CdPt2Si2 (C2/m)

This crystal was built from MgPt2Si2 (C2/m) by replacing Mg by Cd.

We optimised the atoms and lattice with plane-wave r2SCAN in our DFT code, keeping the symmetry. For comparison we relaxed it with the hybrid HSE06 (our DFT code), PBEsol (our DFT code) and the machine-learned potential PET-OMAD-S.

Computing times, on virtual CPUs of a shared AMD EPYC server
Method | k-points | One run
r2SCAN (our DFT code) | 10×10×9 | 2.1 min on 1 CPU
PBEsol (our DFT code) | 10×10×9 | 84 s on 1 CPU
r2SCAN-L (VASP) | 10×10×9 | not given
r2SCAN+rVV10 (our DFT code) | 10×10×9 | 72 s on 1 CPU
HSE06 (our DFT code) | 8×8×7 | 57 s on 4 CPUs
PET-OMAD-S | n/a | under 1 s on 1 CPU
One run is the wall time to compute the 5-atom cell from scratch, at fixed geometry with those k-points, plus any analysis of its bands, orbitals and charges, which differs between methods.

HSE06 tends to make a metal's bands too wide and its moments too large, so a GGA is often nearer to measurement. The density of states is a broadened average over interpolated bands, and can be 20% or more from the value at the Fermi level itself.

The crystal is monoclinic, C2/m (No. 12), with a = 5.545 Å, b = 6.849 Å, c = 4.820 Å, β = 112.3°. Its sites are Cd 2a (0, 0, 0); Si 4i (0.607, 0, 0.274); Pt 4h (0, 0.210, 1/2).

Property | r2SCAN | HSE06 | PBEsol | PET-OMAD-S
Formation energy (eV/atom) | −0.528 | −0.603 | −0.527 | −0.521
Volume per atom (Å³) | 16.93 | 16.83 | 16.68 | 16.68
Bulk modulus (GPa) | n/a | n/a | 151 | 140
Density of states at E_F (states/eV per atom) | 0.31 | 0.26 | 0.33 | n/a
Shear modulus (GPa) | n/a | n/a | 54 | 53
Debye temperature from elasticity (K) | n/a | n/a | 289 | 286
Highest phonon at Γ (cm⁻¹) | 396 | 406 | 409 | 383

It has no band gap in r2SCAN, and the states at the Fermi level are mainly Si p and Pt d. It has none in HSE06 either.

At 0 K, r2SCAN finds no imaginary vibration at the zone centre.